Relaxed structures from a DFT study of SiGe (F-43m) with Bi on 3.12% of the Ge sites (7.3×10²⁰ cm⁻³); ordered alloy, periodic array of neutral dopants, at the undoped r2SCAN lattice

They can include metastable forms, forms that only their symmetry keeps from distorting, and reference structures, such as a clean host or a free molecule. Many lattices were held, and may come from another functional.

A doped cell (1 Bi, 31 Ge and 32 Si atoms), relaxed in r2SCAN on the undoped crystal's lattice:
64
Lattice="11.0936 0 0 0 11.0936 0 0 0 11.0936" pbc="T T T"
Bi 0.002 0.002 0.001
Ge 5.553 0.003 0.004
Ge 8.286 2.812 0.014
Ge 0.005 5.55 0.005
Ge 5.551 5.551 0.004
Ge 2.812 8.286 0.014
Si 6.929 1.389 1.39
Si 4.177 4.177 1.392
Si 9.71 4.17 1.387
Si 1.39 6.929 1.39
Si 6.922 6.922 1.395
Si 4.172 9.709 1.386
Si 1.521 1.52 1.52
Si 9.577 9.577 1.519
Ge 8.287 0.014 2.812
Ge 5.548 2.778 2.777
Ge 11.082 2.81 2.811
Ge 2.778 5.547 2.777
Ge 8.32 5.546 2.777
Ge 0.014 8.286 2.812
Ge 5.547 8.319 2.778
Ge 2.812 11.081 2.81
Si 4.177 1.392 4.177
Si 9.71 1.386 4.171
Si 1.393 4.176 4.177
Si 6.933 4.162 4.163
Si 4.163 6.932 4.163
Si 9.704 6.918 4.177
Si 1.388 9.709 4.17
Si 6.919 9.703 4.177
Ge 2.778 2.777 5.548
Ge 8.32 2.777 5.547
Ge 2.778 8.319 5.547
Ge 8.32 8.319 5.548
Ge 0.006 0.003 5.551
Ge 5.552 0.004 5.55
Ge 5.551 5.55 5.552
Ge 0.005 5.551 5.55
Si 1.39 1.389 6.929
Si 6.922 1.395 6.922
Si 4.162 4.162 6.933
Si 9.704 4.177 6.918
Si 1.395 6.921 6.921
Si 6.936 6.936 6.936
Si 4.178 9.704 6.918
Si 9.71 9.708 6.925
Ge 2.812 0.013 8.286
Ge 0.014 2.811 8.286
Ge 5.547 2.777 8.319
Ge 2.777 5.546 8.319
Ge 8.319 5.547 8.319
Ge 5.548 8.319 8.319
Ge 11.081 8.285 8.287
Ge 8.287 11.081 8.285
Si 9.576 1.52 9.576
Si 1.52 9.576 9.576
Si 4.171 1.386 9.709
Si 1.387 4.17 9.71
Si 6.918 4.177 9.703
Si 4.177 6.918 9.703
Si 9.71 6.924 9.71
Si 6.927 9.708 9.708
Ge 2.811 2.81 11.081
Ge 8.288 8.286 11.081
